Relaxed structures: HfSi2C3

In HfSi2C3, every Si atom was replaced by Ti, Nb or Ta. Each began in the structure of HfSi2C3, and the atoms and the lattice relaxed within its symmetry.

HfSi2C3 (P3m1), relaxed in LDA (Quantum ESPRESSO):
{"group": "P3m1", "cell": {"a": 3.19, "c": 15.989}, "sites": [["C", "1b", "1/3", "2/3", 0.3037], ["C", "1b", "1/3", "2/3", 0.6138], ["C", "1b", "1/3", "2/3", 0.9558], ["C", "1c", "2/3", "1/3", 0.1494], ["C", "1c", "2/3", "1/3", 0.4586], ["C", "1c", "2/3", "1/3", 0.7655], ["Hf", "1b", "1/3", "2/3", 0.8213], ["Hf", "1c", "2/3", "1/3", 0.0121], ["Si", "1b", "1/3", "2/3", 0.1844], ["Si", "1b", "1/3", "2/3", 0.4951], ["Si", "1c", "2/3", "1/3", 0.3398], ["Si", "1c", "2/3", "1/3", 0.6504]]}

HfSi2C3 (P3m1), relaxed in MS1 (VASP):
{"group": "P3m1", "cell": {"a": 3.227, "c": 16.167}, "sites": [["C", "1b", "1/3", "2/3", 0.3037], ["C", "1b", "1/3", "2/3", 0.6138], ["C", "1b", "1/3", "2/3", 0.9558], ["C", "1c", "2/3", "1/3", 0.1494], ["C", "1c", "2/3", "1/3", 0.4585], ["C", "1c", "2/3", "1/3", 0.7655], ["Hf", "1b", "1/3", "2/3", 0.821], ["Hf", "1c", "2/3", "1/3", 0.0117], ["Si", "1b", "1/3", "2/3", 0.1849], ["Si", "1b", "1/3", "2/3", 0.4952], ["Si", "1c", "2/3", "1/3", 0.34], ["Si", "1c", "2/3", "1/3", 0.6506]]}

HfSi2C3 (P3m1), relaxed in HSE06 (our DFT code):
{"group": "P3m1", "cell": {"a": 3.226, "c": 16.113}, "sites": [["C", "1b", "1/3", "2/3", 0.3043], ["C", "1b", "1/3", "2/3", 0.6135], ["C", "1b", "1/3", "2/3", 0.9557], ["C", "1c", "2/3", "1/3", 0.15], ["C", "1c", "2/3", "1/3", 0.4587], ["C", "1c", "2/3", "1/3", 0.7649], ["Hf", "1b", "1/3", "2/3", 0.8202], ["Hf", "1c", "2/3", "1/3", 0.0118], ["Si", "1b", "1/3", "2/3", 0.1856], ["Si", "1b", "1/3", "2/3", 0.4951], ["Si", "1c", "2/3", "1/3", 0.3403], ["Si", "1c", "2/3", "1/3", 0.6498]]}

HfTi2C3 (P3m1), relaxed in r2SCAN (our DFT code):
{"group": "P3m1", "cell": {"a": 3.696, "c": 13.229}, "sites": [["C", "1b", "1/3", "2/3", 0.316], ["C", "1b", "1/3", "2/3", 0.6368], ["C", "1b", "1/3", "2/3", 0.9898], ["C", "1c", "2/3", "1/3", 0.1565], ["C", "1c", "2/3", "1/3", 0.4774], ["C", "1c", "2/3", "1/3", 0.8099], ["Hf", "1b", "1/3", "2/3", 0.8044], ["Hf", "1c", "2/3", "1/3", 0.9836], ["Ti", "1b", "1/3", "2/3", 0.1532], ["Ti", "1b", "1/3", "2/3", 0.4744], ["Ti", "1c", "2/3", "1/3", 0.3138], ["Ti", "1c", "2/3", "1/3", 0.6342]]}

HfTi2C3 (P3m1), relaxed in PBEsol (our DFT code):
{"group": "P3m1", "cell": {"a": 3.675, "c": 13.111}, "sites": [["C", "1b", "1/3", "2/3", 0.3156], ["C", "1b", "1/3", "2/3", 0.6366], ["C", "1b", "1/3", "2/3", 0.9885], ["C", "1c", "2/3", "1/3", 0.156], ["C", "1c", "2/3", "1/3", 0.4772], ["C", "1c", "2/3", "1/3", 0.8084], ["Hf", "1b", "1/3", "2/3", 0.8053], ["Hf", "1c", "2/3", "1/3", 0.9838], ["Ti", "1b", "1/3", "2/3", 0.1534], ["Ti", "1b", "1/3", "2/3", 0.4752], ["Ti", "1c", "2/3", "1/3", 0.3144], ["Ti", "1c", "2/3", "1/3", 0.6356]]}

HfTi2C3 (P3m1), relaxed in MS1 (VASP):
{"group": "P3m1", "cell": {"a": 3.704, "c": 13.217}, "sites": [["C", "1b", "1/3", "2/3", 0.3156], ["C", "1b", "1/3", "2/3", 0.6377], ["C", "1b", "1/3", "2/3", 0.9887], ["C", "1c", "2/3", "1/3", 0.1555], ["C", "1c", "2/3", "1/3", 0.4775], ["C", "1c", "2/3", "1/3", 0.8093], ["Hf", "1b", "1/3", "2/3", 0.8052], ["Hf", "1c", "2/3", "1/3", 0.9833], ["Ti", "1b", "1/3", "2/3", 0.1526], ["Ti", "1b", "1/3", "2/3", 0.475], ["Ti", "1c", "2/3", "1/3", 0.3139], ["Ti", "1c", "2/3", "1/3", 0.6358]]}

HfTi2C3 (P3m1), relaxed in HSE06 (our DFT code):
{"group": "P3m1", "cell": {"a": 3.691, "c": 13.171}, "sites": [["C", "1b", "1/3", "2/3", 0.3164], ["C", "1b", "1/3", "2/3", 0.6358], ["C", "1b", "1/3", "2/3", 0.9921], ["C", "1c", "2/3", "1/3", 0.1578], ["C", "1c", "2/3", "1/3", 0.4775], ["C", "1c", "2/3", "1/3", 0.8099], ["Hf", "1b", "1/3", "2/3", 0.8034], ["Hf", "1c", "2/3", "1/3", 0.9835], ["Ti", "1b", "1/3", "2/3", 0.1533], ["Ti", "1b", "1/3", "2/3", 0.4737], ["Ti", "1c", "2/3", "1/3", 0.3136], ["Ti", "1c", "2/3", "1/3", 0.633]]}

HfNb2C3 (P-3m1), relaxed in r2SCAN (our DFT code):
{"group": "P-3m1", "cell": {"a": 3.741, "c": 13.506}, "sites": [["C", "2d", "1/3", "2/3", 0.2465], ["C", "2d", "1/3", "2/3", 0.586], ["C", "2d", "1/3", "2/3", 0.9178], ["Hf", "2d", "1/3", "2/3", 0.4146], ["Nb", "2d", "1/3", "2/3", 0.082], ["Nb", "2d", "1/3", "2/3", 0.7536]]}

HfNb2C3 (P-3m1), relaxed in PBEsol (our DFT code):
{"group": "P-3m1", "cell": {"a": 3.72, "c": 13.402}, "sites": [["C", "2d", "1/3", "2/3", 0.2464], ["C", "2d", "1/3", "2/3", 0.5861], ["C", "2d", "1/3", "2/3", 0.9178], ["Hf", "2d", "1/3", "2/3", 0.4146], ["Nb", "2d", "1/3", "2/3", 0.082], ["Nb", "2d", "1/3", "2/3", 0.7535]]}

HfNb2C3 (P-3m1), relaxed in MS1 (VASP):
{"group": "P-3m1", "cell": {"a": 3.734, "c": 13.471}, "sites": [["C", "2d", "1/3", "2/3", 0.2468], ["C", "2d", "1/3", "2/3", 0.5858], ["C", "2d", "1/3", "2/3", 0.9178], ["Hf", "2d", "1/3", "2/3", 0.4147], ["Nb", "2d", "1/3", "2/3", 0.0821], ["Nb", "2d", "1/3", "2/3", 0.7534]]}

HfNb2C3 (P-3m1), relaxed in HSE06 (our DFT code):
{"group": "P-3m1", "cell": {"a": 3.732, "c": 13.43}, "sites": [["C", "2d", "1/3", "2/3", 0.2456], ["C", "2d", "1/3", "2/3", 0.5869], ["C", "2d", "1/3", "2/3", 0.9181], ["Hf", "2d", "1/3", "2/3", 0.4142], ["Nb", "2d", "1/3", "2/3", 0.0815], ["Nb", "2d", "1/3", "2/3", 0.7548]]}

HfTa2C3 (P-3m1), relaxed in r2SCAN (our DFT code):
{"group": "P-3m1", "cell": {"a": 3.736, "c": 13.434}, "sites": [["C", "2d", "1/3", "2/3", 0.2458], ["C", "2d", "1/3", "2/3", 0.5873], ["C", "2d", "1/3", "2/3", 0.9179], ["Hf", "2d", "1/3", "2/3", 0.4144], ["Ta", "2d", "1/3", "2/3", 0.0816], ["Ta", "2d", "1/3", "2/3", 0.7539]]}

HfTa2C3 (P-3m1), relaxed in PBEsol (our DFT code):
{"group": "P-3m1", "cell": {"a": 3.719, "c": 13.351}, "sites": [["C", "2d", "1/3", "2/3", 0.2459], ["C", "2d", "1/3", "2/3", 0.5872], ["C", "2d", "1/3", "2/3", 0.9179], ["Hf", "2d", "1/3", "2/3", 0.4146], ["Ta", "2d", "1/3", "2/3", 0.0818], ["Ta", "2d", "1/3", "2/3", 0.7536]]}

HfTa2C3 (P-3m1), relaxed in LDA (Quantum ESPRESSO):
{"group": "P-3m1", "cell": {"a": 3.687, "c": 13.245}, "sites": [["C", "2d", "1/3", "2/3", 0.2461], ["C", "2d", "1/3", "2/3", 0.587], ["C", "2d", "1/3", "2/3", 0.9178], ["Hf", "2d", "1/3", "2/3", 0.4147], ["Ta", "2d", "1/3", "2/3", 0.0818], ["Ta", "2d", "1/3", "2/3", 0.7533]]}

HfTa2C3 (P-3m1), relaxed in MS1 (VASP):
{"group": "P-3m1", "cell": {"a": 3.73, "c": 13.395}, "sites": [["C", "2d", "1/3", "2/3", 0.2461], ["C", "2d", "1/3", "2/3", 0.587], ["C", "2d", "1/3", "2/3", 0.9179], ["Hf", "2d", "1/3", "2/3", 0.4145], ["Ta", "2d", "1/3", "2/3", 0.0817], ["Ta", "2d", "1/3", "2/3", 0.7538]]}

HfTa2C3 (P-3m1), relaxed in HSE06 (our DFT code):
{"group": "P-3m1", "cell": {"a": 3.734, "c": 13.393}, "sites": [["C", "2d", "1/3", "2/3", 0.2454], ["C", "2d", "1/3", "2/3", 0.5878], ["C", "2d", "1/3", "2/3", 0.918], ["Hf", "2d", "1/3", "2/3", 0.4143], ["Ta", "2d", "1/3", "2/3", 0.0814], ["Ta", "2d", "1/3", "2/3", 0.7546]]}
